Relaxed structures: GaAl2N3

In GaAl2N3, every Al atom was replaced by Sc, Y or In. Each began in the structure of GaAl2N3, and the atoms and the lattice relaxed within its symmetry.

GaAl2N3 (Amm2), unstable to distortion according to a learned potential, relaxed in r2SCAN (VASP):
{"group": "Amm2", "cell": {"a": 4.31, "b": 3.303, "c": 17.165}, "sites": [["Al", "2a", 0, 0, 0.2229], ["Al", "2a", 0, 0, 0.5556], ["Al", "2a", 0, 0, 0.888], ["Al", "2b", 0.5, 0, 0.7772], ["Ga", "2b", 0.5, 0, 0.1126], ["Ga", "2b", 0.5, 0, 0.4435], ["N", "2a", 0, 0, 0.1119], ["N", "2a", 0, 0, 0.4442], ["N", "2a", 0, 0, 0.7772], ["N", "2b", 0.5, 0, 0.2253], ["N", "2b", 0.5, 0, 0.5556], ["N", "2b", 0.5, 0, 0.8859]]}

GaAl2N3 (Amm2), unstable to distortion according to a learned potential, relaxed in PBEsol (VASP):
{"group": "Amm2", "cell": {"a": 4.323, "b": 3.306, "c": 17.178}, "sites": [["Al", "2a", 0, 0, 0.2228], ["Al", "2a", 0, 0, 0.5556], ["Al", "2a", 0, 0, 0.8882], ["Al", "2b", 0.5, 0, 0.7772], ["Ga", "2b", 0.5, 0, 0.1125], ["Ga", "2b", 0.5, 0, 0.4437], ["N", "2a", 0, 0, 0.1117], ["N", "2a", 0, 0, 0.4442], ["N", "2a", 0, 0, 0.7773], ["N", "2b", 0.5, 0, 0.2249], ["N", "2b", 0.5, 0, 0.5556], ["N", "2b", 0.5, 0, 0.8863]]}

GaSc2N3 (Amm2), relaxed in r2SCAN (VASP):
{"group": "Amm2", "cell": {"a": 4.5, "b": 3.587, "c": 18.864}, "sites": [["Ga", "2b", 0.5, 0, 0.1092], ["Ga", "2b", 0.5, 0, 0.4479], ["N", "2a", 0, 0, 0.1094], ["N", "2a", 0, 0, 0.446], ["N", "2a", 0, 0, 0.7781], ["N", "2b", 0.5, 0, 0.2162], ["N", "2b", 0.5, 0, 0.5557], ["N", "2b", 0.5, 0, 0.8941], ["Sc", "2a", 0, 0, 0.2183], ["Sc", "2a", 0, 0, 0.5553], ["Sc", "2a", 0, 0, 0.8919], ["Sc", "2b", 0.5, 0, 0.7778]]}

GaSc2N3 (Amm2), relaxed in PBEsol (VASP):
{"group": "Amm2", "cell": {"a": 4.474, "b": 3.567, "c": 18.77}, "sites": [["Ga", "2b", 0.5, 0, 0.5523], ["Ga", "2b", 0.5, 0, 0.8906], ["N", "2a", 0, 0, 0.2219], ["N", "2a", 0, 0, 0.554], ["N", "2a", 0, 0, 0.8905], ["N", "2b", 0.5, 0, 0.1064], ["N", "2b", 0.5, 0, 0.4443], ["N", "2b", 0.5, 0, 0.7833], ["Sc", "2a", 0, 0, 0.1083], ["Sc", "2a", 0, 0, 0.4447], ["Sc", "2a", 0, 0, 0.7816], ["Sc", "2b", 0.5, 0, 0.222]]}

GaY2N3 (Amm2), unstable to distortion according to a learned potential, relaxed in PBEsol (VASP):
{"group": "Amm2", "cell": {"a": 4.783, "b": 3.781, "c": 19.967}, "sites": [["Ga", "2b", 0.5, 0, 0.5495], ["Ga", "2b", 0.5, 0, 0.8912], ["N", "2a", 0, 0, 0.222], ["N", "2a", 0, 0, 0.5535], ["N", "2a", 0, 0, 0.8916], ["N", "2b", 0.5, 0, 0.1018], ["N", "2b", 0.5, 0, 0.4443], ["N", "2b", 0.5, 0, 0.7882], ["Y", "2a", 0, 0, 0.1066], ["Y", "2a", 0, 0, 0.445], ["Y", "2a", 0, 0, 0.7842], ["Y", "2b", 0.5, 0, 0.2221]]}

GaIn2N3 (Amm2), unstable to distortion according to a learned potential, relaxed in PBEsol (VASP):
{"group": "Amm2", "cell": {"a": 4.812, "b": 3.605, "c": 18.835}, "sites": [["Ga", "2b", 0.5, 0, 0.5514], ["Ga", "2b", 0.5, 0, 0.8921], ["In", "2a", 0, 0, 0.1088], ["In", "2a", 0, 0, 0.4447], ["In", "2a", 0, 0, 0.7806], ["In", "2b", 0.5, 0, 0.2218], ["N", "2a", 0, 0, 0.2212], ["N", "2a", 0, 0, 0.5549], ["N", "2a", 0, 0, 0.8906], ["N", "2b", 0.5, 0, 0.1024], ["N", "2b", 0.5, 0, 0.4445], ["N", "2b", 0.5, 0, 0.787]]}

GaSc2N3 (Amm2), held on the lattice of GaAl2N3, relaxed in r2SCAN (VASP):
{"group": "Amm2", "cell": {"a": 4.31, "b": 3.303, "c": 17.165}, "sites": [["Ga", "2b", 0.5, 0, 0.1078], ["Ga", "2b", 0.5, 0, 0.4471], ["N", "2a", 0, 0, 0.1092], ["N", "2a", 0, 0, 0.4452], ["N", "2a", 0, 0, 0.7784], ["N", "2b", 0.5, 0, 0.2159], ["N", "2b", 0.5, 0, 0.5559], ["N", "2b", 0.5, 0, 0.8955], ["Sc", "2a", 0, 0, 0.2192], ["Sc", "2a", 0, 0, 0.5555], ["Sc", "2a", 0, 0, 0.8915], ["Sc", "2b", 0.5, 0, 0.7788]]}

GaSc2N3 (Amm2), held on the lattice of GaAl2N3, relaxed in PBEsol (VASP):
{"group": "Amm2", "cell": {"a": 4.323, "b": 3.306, "c": 17.178}, "sites": [["Ga", "2b", 0.5, 0, 0.108], ["Ga", "2b", 0.5, 0, 0.4471], ["N", "2a", 0, 0, 0.1092], ["N", "2a", 0, 0, 0.4452], ["N", "2a", 0, 0, 0.7783], ["N", "2b", 0.5, 0, 0.2161], ["N", "2b", 0.5, 0, 0.5559], ["N", "2b", 0.5, 0, 0.8952], ["Sc", "2a", 0, 0, 0.2192], ["Sc", "2a", 0, 0, 0.5555], ["Sc", "2a", 0, 0, 0.8914], ["Sc", "2b", 0.5, 0, 0.7788]]}
